Computed properties of CuCoPd2As2 (P-4m2)

This crystal was built from RhCoPd2As2 (P-4m2) by replacing Rh by Cu.

Method
The geometry is from r2SCAN (our DFT code, 500 eV cutoff) under symmetry constraints. Values from the hybrid HSE06 (our DFT code), PBEsol (our DFT code) and the machine-learned potential PET-OMat-S follow a separate relaxation.

Computing times, on virtual CPUs of a shared AMD EPYC server
Method | k-points | One run
r2SCAN (our DFT code) | 11×11×7 | 2.5 min on 1 CPU
r2SCAN (VASP) | 11×11×7 | not given
PBEsol (our DFT code) | 11×11×7 | 92 s on 1 CPU
TM (VASP) | 11×11×7 | not given
r2SCAN+rVV10 (our DFT code) | 11×11×7 | 69 s on 1 CPU
HSE06 (our DFT code) | 9×9×6 | 78 s on 12 CPUs
HISS (our DFT code) | 9×9×6 | 56 s on 12 CPUs
PET-OMat-S | n/a | under 1 s on 1 CPU
PBEsol+DMFT (w2dynamics) | 12×12×8 | not given
One run is the wall time to compute the 6-atom cell from scratch, at fixed geometry with those k-points, plus any analysis of its bands, orbitals and charges, which differs between methods. DMFT's k-points and times are for primitive cells, which can have fewer atoms, and one run covers its bands and all the iterations of its loop.

A machine-learned potential finds that this structure, once disturbed, distorts and gains at least 7 meV per atom. r2SCAN tends to overstate a metal's moments. HSE06 tends to make a metal's bands too wide and its moments too large, so a GGA is often nearer to measurement. The density of states is a broadened average over interpolated bands, and can be 20% or more from the value at the Fermi level itself. The spins were started parallel, and another order may lie lower.

Properties
Property | r2SCAN | HSE06 | PBEsol | PET-OMat-S
Formation energy (eV/atom) | −0.163 | −0.262 | −0.203 | −0.191
Spin moment per atom (μB) | 0.17 | 0.25 | 0.05 | n/a
Volume per atom (Å³) | 14.39 | 14.81 | 13.97 | 14.57
Density of states at E_F (states/eV per atom) | 0.52 | 0.43 | 0.77 | n/a
Highest phonon at Γ (cm⁻¹) | n/a | n/a | 250 | 239

It has no band gap in r2SCAN. It has none in HSE06 either. Dynamical mean-field theory (PBEsol+DMFT in w2dynamics; U = 7.3 eV and J = 0.88 eV on Co d; U = 5.1 eV and J = 0.7 eV on Pd d; a static U of 2 eV on As p) describes the paramagnet at 600 K. Such results depend on U and J, and some true Mott insulators stay metals. The paramagnet is a Fermi liquid. It has a mass enhancement of 1.3 and no large unscreened d moment.

Stability
At 0 K, PBEsol finds it unstable against strain.

Structure
The crystal is tetragonal (P-4m2). Its primitive cell in JSON:
{"lattice_angstrom": [[3.7494, 0.0, 0.0], [0.0, 3.7494, 0.0], [0.0, 0.0, 6.1409]], "species": ["Co", "As", "As", "Cu", "Pd", "Pd"], "fractional": [[0.0, 0.0, 0.0], [0.0, 0.5, 0.7514], [0.5, 0.0, 0.2486], [0.5, 0.5, 0.0], [0.0, 0.5, 0.3474], [0.5, 0.0, 0.6526]]}